Relaxed structures: Ni2CuTe6

In Ni2CuTe6, a fraction x of the Te atoms was replaced by S. Every composition used one cell of 9 atoms with 6 of these sites, and the atoms and the lattice relaxed.

Ni2CuTe6 (C2/m), relaxed in HSE06+D3(BJ):
{"group": "C2/m", "cell": {"a": 11.895, "b": 3.815, "c": 8.406, "beta": 93.04}, "sites": [["Cu", "2a", 0, 0, 0], ["Ni", "4i", 0.1688, 0.5, 0.3348], ["Te", "4i", 0.0312, 0.5, 0.7892], ["Te", "4i", 0.1359, 0, 0.5293], ["Te", "4i", 0.2038, 0, 0.1448]]}

Ni2CuTe4S2 (Cm), relaxed in rVV10:
{"group": "Cm", "cell": {"a": 12.28, "b": 3.792, "c": 8.313, "beta": 95.71}, "sites": [["Cu", "2a", 0.4875, 0.5, 0.0224], ["Ni", "2a", 0.1571, 0.5, 0.3188], ["Ni", "2a", 0.3327, 0, 0.6802], ["S", "2a", 0.3158, 0.5, 0.8523], ["S", "2a", 0.4801, 0, 0.1996], ["Te", "2a", 0.0341, 0.5, 0.7945], ["Te", "2a", 0.1329, 0, 0.5384], ["Te", "2a", 0.205, 0, 0.1269], ["Te", "2a", 0.3548, 0.5, 0.467]]}

Ni2CuTe4S2 (Cm), relaxed in HSE06+D3(BJ):
{"group": "Cm", "cell": {"a": 11.475, "b": 3.656, "c": 8.027, "beta": 94.25}, "sites": [["Cu", "2a", 0.4827, 0.5, 0.0253], ["Ni", "2a", 0.1581, 0.5, 0.3192], ["Ni", "2a", 0.3351, 0, 0.677], ["S", "2a", 0.3098, 0.5, 0.8446], ["S", "2a", 0.4687, 0, 0.2073], ["Te", "2a", 0.0413, 0.5, 0.8004], ["Te", "2a", 0.1314, 0, 0.5332], ["Te", "2a", 0.2104, 0, 0.127], ["Te", "2a", 0.3625, 0.5, 0.466]]}

Ni2CuTe2S4 (Cm), relaxed in rVV10:
{"group": "Cm", "cell": {"a": 11.628, "b": 3.655, "c": 7.954, "beta": 95.47}, "sites": [["Cu", "2a", 0.4854, 0.5, 0.9876], ["Ni", "2a", 0.1672, 0.5, 0.3423], ["Ni", "2a", 0.3296, 0, 0.684], ["S", "2a", 0.0125, 0.5, 0.8026], ["S", "2a", 0.1529, 0, 0.5224], ["S", "2a", 0.293, 0.5, 0.8575], ["S", "2a", 0.4774, 0, 0.2093], ["Te", "2a", 0.2032, 0, 0.1255], ["Te", "2a", 0.3788, 0.5, 0.4688]]}

Ni2CuTe2S4 (Cm), relaxed in HSE06+D3(BJ):
{"group": "Cm", "cell": {"a": 10.974, "b": 3.555, "c": 7.592, "beta": 93.25}, "sites": [["Cu", "2a", 0.4861, 0.5, 0.9811], ["Ni", "2a", 0.1655, 0.5, 0.3454], ["Ni", "2a", 0.3317, 0, 0.6842], ["S", "2a", 0.021, 0.5, 0.7909], ["S", "2a", 0.149, 0, 0.5299], ["S", "2a", 0.2921, 0.5, 0.8621], ["S", "2a", 0.4733, 0, 0.2181], ["Te", "2a", 0.2015, 0, 0.1244], ["Te", "2a", 0.3798, 0.5, 0.4638]]}

Ni2CuTeS5 (Cm), relaxed in rVV10:
{"group": "Cm", "cell": {"a": 11.45, "b": 3.547, "c": 7.872, "beta": 96.47}, "sites": [["Cu", "2a", 0.4932, 0.5, 0.9957], ["Ni", "2a", 0.1646, 0.5, 0.3251], ["Ni", "2a", 0.3344, 0, 0.6865], ["S", "2a", 0.0204, 0.5, 0.8042], ["S", "2a", 0.1562, 0, 0.5189], ["S", "2a", 0.1836, 0, 0.1399], ["S", "2a", 0.3004, 0.5, 0.8582], ["S", "2a", 0.4674, 0, 0.2203], ["Te", "2a", 0.3799, 0.5, 0.4514]]}

Ni2CuTeS5 (Cm), relaxed in HSE06+D3(BJ):
{"group": "Cm", "cell": {"a": 10.852, "b": 3.422, "c": 7.627, "beta": 95.06}, "sites": [["Cu", "2a", 0.4946, 0.5, 0.9939], ["Ni", "2a", 0.1632, 0.5, 0.3263], ["Ni", "2a", 0.3352, 0, 0.6858], ["S", "2a", 0.0257, 0.5, 0.7969], ["S", "2a", 0.1515, 0, 0.5199], ["S", "2a", 0.1869, 0, 0.1402], ["S", "2a", 0.2995, 0.5, 0.8618], ["S", "2a", 0.4628, 0, 0.2224], ["Te", "2a", 0.3806, 0.5, 0.4527]]}

Ni2CuS6 (C2/m), relaxed in HSE06+D3(BJ):
{"group": "C2/m", "cell": {"a": 8.679, "b": 3.658, "c": 9.406, "beta": 108.62}, "sites": [["Cu", "2a", 0, 0, 0], ["Ni", "4i", 0.1787, 0.5, 0.3373], ["S", "4i", 0.0507, 0.5, 0.8494], ["S", "4i", 0.0998, 0, 0.4657], ["S", "4i", 0.2489, 0, 0.2146]]}
